Relaxed structures: CrSi

One point defect at a time was put into CrSi: Cr-on-Si antisite; Cr vacancy; H interstitial. The perfect cell has 32 atoms. Its lattice was held, and the atoms relaxed.

A neutral Cr vacancy in CrSi (P213), 32-atom cell, relaxed in PBEsol (Quantum ESPRESSO):
{"group": "R3", "cell": {"a": 12.864, "c": 7.878}, "sites": [["Cr", "9b", 0.0437, 0.7045, 0.7032], ["Cr", "9b", 0.0446, 0.2075, 0.7055], ["Cr", "9b", 0.124, 0.0091, 0.369], ["Cr", "9b", 0.154, 0.4498, 0.703], ["Cr", "9b", 0.1649, 0.8306, 0.2226], ["Si", "3a", 0, 0, 0.6241], ["Si", "9b", 0.0182, 0.8838, 0.1275], ["Si", "9b", 0.0237, 0.3875, 0.1298], ["Si", "9b", 0.0348, 0.8166, 0.4674], ["Si", "9b", 0.1655, 0.8316, 0.9324], ["Si", "9b", 0.1872, 0.1418, 0.8023]]}

A neutral H interstitial in CrSi (P213), 32-atom cell, spin-polarized, relaxed in PBEsol (Quantum ESPRESSO):
{"group": "R3", "cell": {"a": 12.864, "c": 7.878}, "sites": [["Cr", "3a", 0, 0, 0.1419], ["Cr", "9b", 0.0445, 0.7045, 0.9518], ["Cr", "9b", 0.0464, 0.2047, 0.9534], ["Cr", "9b", 0.1298, 0.0084, 0.619], ["Cr", "9b", 0.1582, 0.4546, 0.9532], ["Cr", "9b", 0.1669, 0.3345, 0.4715], ["H", "3a", 0, 0, 0.5369], ["Si", "3a", 0, 0, 0.8511], ["Si", "9b", 0.018, 0.3837, 0.3838], ["Si", "9b", 0.0195, 0.8792, 0.3777], ["Si", "9b", 0.0327, 0.8155, 0.7164], ["Si", "9b", 0.1666, 0.8325, 0.1802], ["Si", "9b", 0.1855, 0.7178, 0.7168]]}
